Orthorhombic MgLuAlO4 from first principles

MgLuAlO4 was derived from MgInAlO4 (Imma; itself made from MgAl2O4 by substitution) by replacing In by Lu.

Method
Structure relaxed by HSE06 in our DFT code. Also run on that structure: OFR2 (VASP). Relaxed separately: r2SCAN (our DFT code) and the machine-learned potential MACE-MPA-0.

Computing times, on virtual CPUs of a shared Intel Xeon server
Method | k-points | One run
HSE06 (our DFT code) | 4×4×4 | 1.8 min on 2 CPUs
r2SCAN (our DFT code) | 5×5×5 | 90 s on 1 CPU
OFR2 (VASP) | 5×5×5 | not given
r2SCAN+D3(BJ) (our DFT code) | 5×5×5 | 51 s on 1 CPU
DD-r2SCANH (our DFT code) | 3×3×3 | 2.9 min on 1 CPU
HSE06+BSE (VASP) | 5×5×5 | not given
MACE-MPA-0 | n/a | 1.4 s on 1 CPU
One run is the wall time to compute the 14-atom cell from scratch, at fixed geometry with those k-points, plus any analysis of its bands, orbitals and charges, which differs between methods. One run of DD-r2SCANH (our DFT code) leaves out the run for its permittivity. Semilocal runs correct the energies, forces and stresses of HSE06 (our DFT code) for a coarse k-mesh, and a single run's time leaves them out. The time of a method with +BSE in its name includes its semilocal bands and screening, but not the run whose gap it borrows.

OFR2 is an orbital-free form of r2SCAN, made for metals, which takes the density's Laplacian in place of the kinetic energy density. OFR2 typically makes a semiconductor's gap 1.0 eV too narrow.

Structure
The crystal is orthorhombic (Imma). Its primitive cell in fractional coordinates:
a, b, c = 6.108, 6.108, 6.108 Å; α, β, γ = 121.46°, 118°, 90.5°
O 0.2227 0.7271 0.0044
O 0.7773 0.7817 0.5044
O 0.2181 0.2538 0.9644
O 0.7894 0.2538 0.5356
O 0.7819 0.7462 0.0356
O 0.2106 0.7462 0.4644
O 0.7773 0.2729 0.9956
O 0.2227 0.2183 0.4956
Mg 0.6342 0.3842 0.25
Mg 0.3658 0.6158 0.75
Al 0 0.5 0
Al 0 0 0.5
Lu 0 0 0
Lu 0.5 0 0.5

Lu has 6 O at 2.16 to 2.19 Å; Mg has 4 O at 1.96 to 2.12 Å; Al has 6 O at 1.92 to 2.01 Å.

Properties
Property | Method and value
Band gap (eV) | HSE06 gives 5.01, r2SCAN gives 3.71, OFR2 gives 3.08
Formation energy (eV/atom) | HSE06 gives −3.091, r2SCAN gives −3.255, MACE-MPA-0 gives −3.204
Volume per atom (Å³) | HSE06 gives 11.54, r2SCAN gives 11.51, MACE-MPA-0 gives 11.64
Bulk modulus (GPa) | MACE-MPA-0 gives 152
Harmonic-mean electron mass (m_e) | r2SCAN gives 0.395
Shear modulus (GPa) | MACE-MPA-0 gives 76

The hybrid DD-r2SCANH in our DFT code disagrees on the band gap, giving 6.61 eV. Excitons were added by the Bethe-Salpeter equation (HSE06+BSE, in VASP), on PBEsol bands moved rigidly to the gap of HSE06. The equation's k-mesh and limited bands can put its refractive index 5% off, or 10% near the absorption edge. HSE06's gap is often 1 to 3 eV too narrow in a wide-gap crystal, and about 1 eV in a thin film, which puts the excitons too low by as much, and an index up to 15% too high. In HSE06+BSE, the mean refractive index at 589 nm is 1.90.

Stability
At 0 K, HSE06 finds no imaginary vibration at the zone centre.